Relaxed structures: YGa2

Films of YGa2 with (11-20) faces were cut to different thicknesses. Each has the bulk's composition, and bare surfaces. The in-plane lattice was held at the bulk's, and all atoms relaxed.

The (11-20) surface of YGa2 (P6/mmm), 6.3 Å film, relaxed in PBE (VASP):
9
Lattice="4.1182 0 0 0 7.3015 0 0 0 17.2327" pbc="T T F"
Ga 2.059 1.268 6.301
Ga 2.059 6.034 6.301
Y 0 3.651 6.682
Y 0 0 8.616
Ga 2.059 2.368 8.616
Ga 2.059 4.933 8.616
Y 0 3.651 10.551
Ga 2.059 1.268 10.932
Ga 2.059 6.034 10.932

The (11-20) surface of YGa2 (P6/mmm), 8.5 Å film, relaxed in PBE (VASP):
12
Lattice="4.1182 0 0 0 7.3015 0 0 0 19.3491" pbc="T T F"
Ga 2.059 1.27 6.247
Ga 2.059 6.032 6.247
Y 0 3.651 6.609
Ga 2.059 2.387 8.567
Ga 2.059 4.915 8.567
Y 0 0 8.665
Y 0 3.651 10.685
Ga 2.059 1.264 10.782
Ga 2.059 6.037 10.782
Y 0 0 12.74
Ga 2.059 2.381 13.102
Ga 2.059 4.921 13.102

The (11-20) surface of YGa2 (P6/mmm), 10.6 Å film, relaxed in PBE (VASP):
15
Lattice="4.1182 0 0 0 7.3015 0 0 0 21.4655" pbc="T T F"
Ga 2.059 1.283 6.223
Ga 2.059 6.019 6.223
Y 0 3.651 6.563
Y 0 0 8.636
Ga 2.059 2.391 8.554
Ga 2.059 4.91 8.554
Ga 2.059 1.236 10.733
Y 0 3.651 10.733
Ga 2.059 6.066 10.733
Y 0 0 12.829
Ga 2.059 2.391 12.911
Ga 2.059 4.91 12.911
Y 0 3.651 14.902
Ga 2.059 1.283 15.243
Ga 2.059 6.019 15.243

The (11-20) surface of YGa2 (P6/mmm), 12.7 Å film, relaxed in PBE (VASP):
18
Lattice="4.1182 0 0 0 7.3015 0 0 0 23.5818" pbc="T T F"
Ga 2.059 1.284 6.231
Ga 2.059 6.017 6.231
Y 0 3.651 6.556
Y 0 0 8.606
Ga 2.059 2.391 8.553
Ga 2.059 4.91 8.553
Ga 2.059 1.228 10.726
Y 0 3.651 10.722
Ga 2.059 6.074 10.726
Y 0 0 12.86
Ga 2.059 2.423 12.856
Ga 2.059 4.879 12.856
Ga 2.059 1.259 15.029
Y 0 3.651 14.976
Ga 2.059 6.042 15.029
Y 0 0 17.026
Ga 2.059 2.366 17.351
Ga 2.059 4.935 17.351
